Relaxed structures: CdSnAs2

In CdSnAs2, one Cd atom in 8 was replaced by Y or Rh. All runs used one cell of 32 atoms, in which the atoms and the lattice relaxed.

Y substituting for Cd in CdSnAs2 (I-42d), 1 in 8, relaxed in r2SCAN (VASP):
{"group": "I-4", "cell": {"a": 8.767, "c": 24.163}, "sites": [["As", "8g", 0.001, 0.2534, 0.4385], ["As", "8g", 0.0013, 0.2487, 0.1876], ["As", "8g", 0.0015, 0.7482, 0.9378], ["As", "8g", 0.0063, 0.2386, 0.6846], ["Cd", "2a", 0, 0, 0], ["Cd", "2b", 0, 0, 0.5], ["Cd", "2c", 0, 0.5, 0.25], ["Cd", "8g", 0.2481, 0.7507, 0.1244], ["Sn", "4e", 0, 0, 0.249], ["Sn", "4f", 0, 0.5, 0.5007], ["Sn", "8g", 0.2441, 0.2522, 0.1228], ["Y", "2d", 0, 0.5, 0.75]]}

Y substituting for Cd in CdSnAs2 (I-42d), 1 in 8, relaxed in PBEsol (VASP):
{"group": "I-4", "cell": {"a": 8.719, "c": 24.069}, "sites": [["As", "8g", 0.0003, 0.2501, 0.9378], ["As", "8g", 0.0005, 0.7496, 0.1876], ["As", "8g", 0.0033, 0.2518, 0.4385], ["As", "8g", 0.0061, 0.2396, 0.6845], ["Cd", "2a", 0, 0, 0], ["Cd", "2b", 0, 0, 0.5], ["Cd", "2c", 0, 0.5, 0.25], ["Cd", "8g", 0.2488, 0.2492, 0.8751], ["Sn", "4e", 0, 0, 0.2489], ["Sn", "4f", 0, 0.5, 0.5007], ["Sn", "8g", 0.2434, 0.2524, 0.1225], ["Y", "2d", 0, 0.5, 0.75]]}

Rh substituting for Cd in CdSnAs2 (I-42d), 1 in 8, relaxed in r2SCAN (VASP):
{"group": "I-4", "cell": {"a": 8.679, "c": 23.757}, "sites": [["As", "8g", 0.0017, 0.7447, 0.9387], ["As", "8g", 0.003, 0.7308, 0.6962], ["As", "8g", 0.0033, 0.247, 0.1869], ["As", "8g", 0.004, 0.7534, 0.4342], ["Cd", "2a", 0, 0, 0], ["Cd", "2b", 0, 0, 0.5], ["Cd", "2c", 0, 0.5, 0.25], ["Cd", "8g", 0.2464, 0.253, 0.8738], ["Rh", "2d", 0, 0.5, 0.75], ["Sn", "4e", 0, 0, 0.2496], ["Sn", "4f", 0, 0.5, 0.0039], ["Sn", "8g", 0.2426, 0.2563, 0.6276]]}

Rh substituting for Cd in CdSnAs2 (I-42d), 1 in 8, relaxed in PBEsol (VASP):
{"group": "I-4", "cell": {"a": 8.632, "c": 23.7}, "sites": [["As", "8g", 0.0005, 0.7463, 0.9386], ["As", "8g", 0.0021, 0.2484, 0.1871], ["As", "8g", 0.0028, 0.7549, 0.4343], ["As", "8g", 0.0059, 0.7292, 0.696], ["Cd", "2a", 0, 0, 0], ["Cd", "2b", 0, 0, 0.5], ["Cd", "2c", 0, 0.5, 0.25], ["Cd", "8g", 0.2466, 0.2523, 0.874], ["Rh", "2d", 0, 0.5, 0.75], ["Sn", "4e", 0, 0, 0.2499], ["Sn", "4f", 0, 0.5, 0.0038], ["Sn", "8g", 0.2417, 0.2563, 0.6278]]}
